CdHg3Se3Te (Amm2)

CdHg3Se3Te was derived from MgZn3Se3Te (Amm2; itself made from ZnSe by substitution) by replacing Zn by Hg, then replacing Mg by Cd.

Method
Structure relaxed by r2SCAN in the program VASP. Relaxed separately: PBEsol (VASP), the machine-learned potential MACE-MPA-0+D3(BJ) and revTPSS (VASP).

Computing times, on virtual CPUs of a shared Intel Xeon server
Method | k-points | One run
r2SCAN (VASP) | 6×4×4 | not given
r2SCAN (GPAW) | 6×4×4 | 9.3 min on 8 CPUs
PBEsol (VASP) | 6×4×4 | not given
revTPSS (VASP) | 6×4×4 | not given
r2SCAN-L (VASP) | 6×4×4 | not given
HSE06 (VASP) | 4×2×2 | not given
MACE-MPA-0+D3(BJ) | n/a | under 1 s on 1 CPU
One run is the wall time to compute the 8-atom cell from scratch, at fixed geometry with those k-points, plus any analysis of its bands, orbitals and charges, which differs between methods. Semilocal runs correct the energies, forces and stresses of HSE06 (VASP) for a coarse k-mesh, and a single run's time leaves them out.

Properties
Property | Method and value
Formation energy (eV/atom) | r2SCAN gives −0.340, PBEsol gives −0.260, MACE-MPA-0+D3(BJ) gives −0.251, revTPSS gives −0.224
Volume per atom (Å³) | r2SCAN gives 30.94, PBEsol gives 30.21, MACE-MPA-0+D3(BJ) gives 30.95, revTPSS gives 31.16
Bulk modulus (GPa) | PBEsol gives 49
Shear modulus (GPa) | PBEsol gives 14
Debye temperature from elasticity (K) | PBEsol gives 148
Highest TO phonon at Γ (cm⁻¹) | PBEsol gives 171, MACE-MPA-0+D3(BJ) gives 159

It has no band gap in r2SCAN.

Stability
At 0 K, PBEsol finds no imaginary vibration at the zone centre, though MACE-MPA-0+D3(BJ) finds a vibration that is very soft or unstable.

Structure
{"space_group": "Amm2 (No. 38)", "abc_angstrom": [4.441, 8.883, 12.55], "angles": [90, 90, 90], "sites": [["Cd", "2b", 0.5, 0, 0.9977], ["Hg", "4d", 0, 0.2581, 0.2464], ["Hg", "2b", 0.5, 0, 0.5102], ["Se", "4e", 0.5, 0.2464, 0.1242], ["Se", "2a", 0, 0, 0.8761], ["Te", "2a", 0, 0, 0.375]]}

Cd has 4 Se at 2.69 to 2.70 Å.